Crystal record: Ni2TiO5 (C2/c)

The starting structure is that of Fe2TiO5 (C2/c), with Fe replaced by Ni.

VASP relaxed the atoms and the lattice in PBE+U, with PBE PAW potentials (O, Ti_pv, Ni_pv), a 520 eV cutoff, Gaussian smearing of 0.05 eV, U = 6.2 eV on Ni d and 5×5×4 k-points along the computed cell's own vectors. r2SCAN was run once at that geometry, with no U, from the same starting spins. The spins are collinear and spin–orbit coupling is left out, so no moment has an orbital part. An atom's moment is the part within a sphere round it, so the atoms' moments needn't add up to the cell's. In a test, such moments on V to Ni lay typically 0.2 to 0.4 μB from measured ordered moments. In a test, a search of spin orders like the one below ended with antiparallel spins for three in four known antiferromagnets, and with parallel ones for seven in eight ferromagnets.

Computing times, on virtual CPUs of a shared Intel Xeon server
Method | k-points | Work | Runs | Total CPU time
PBE+U (VASP) | 5×5×4 | 1 cell of 16 atoms, relaxed | 14 | 12 h
r2SCAN (VASP) | 5×5×4 | 1 cell of 16 atoms, fixed geometry | 1 | 41 min
A total includes any relaxation, mostly from another method's geometry, and further runs for band edges, spin states, other properties or references, whose cells and meshes can differ.

In a metal, r2SCAN tends to overstate moments. The PBE+U formation energy is against the pure elements, each relaxed by the same method but with no U on Ni. It includes the fitted corrections of Wang et al. (2021) that the Materials Project uses: −0.687 eV for each O and −2.541 eV for each Ni. In a test on known compounds, such values lay typically 0.05 eV per atom from measured enthalpies, and over 0.18 in one case of ten. It doesn't show whether the crystal is stable against other compounds.

The crystal is monoclinic (C2/c). Its 16-atom cell in extended XYZ format, in Å:
16
Lattice="4.903 -2.5111 -0.0554 4.903 2.5111 -0.0554 -2.5787 0 6.7393" pbc="T T T"
O 4.258 -1.565 1.629
O 2.969 1.565 4.999
O 3.961 0.838 0.331
O 4.556 0.838 2.928
O 3.267 -0.838 6.297
O 2.671 -0.838 3.701
O 1.47 -0.759 1
O 7.047 -0.759 2.259
O 5.757 0.759 5.628
O 0.181 0.759 4.37
Ti -1.289 0 3.37
Ti 0 0 0
Ni 1.671 -0.039 5.27
Ni 4.267 -0.039 4.728
Ni 5.556 0.039 1.359
Ni 2.961 0.039 1.9

Spin moments in μB, in the same order of atoms:
PBE+U: −0.14 −0.14 −0.14 −0.14 −0.14 −0.14 −0.25 −0.25 −0.25 −0.25 0.13 0.13 1.47 1.47 1.47 1.47
r2SCAN: −0.01 −0.01 0.02 0.02 0.02 0.02 −0.08 −0.08 −0.08 −0.08 0.10 0.10 1.02 1.02 1.02 1.02

Net spin moment of the 16-atom cell: PBE+U gives 4.00 μB, r2SCAN gives 4.00 μB
Formation energy: PBE+U gives −1.812 eV/atom
Volume: PBE+U gives 10.33 Å³ per atom

In PBE+U the state given has parallel spins, and no gap or one of under 0.1 eV. Its spins started with sizes of 0.6 μB on Ti and 1 μB on Ni. The crystal was first relaxed from a start with parallel spins, and two other patterns of signs were then tried at that geometry. The first state is the one given. The nearest other had antiparallel spins that cancel, and lay 116 meV per atom of Ni above it. An order that wasn't tried may lie lower. The relaxation kept the symmetry of the atoms and their starting spins. Any distortions of under 0.02 Å were then averaged out.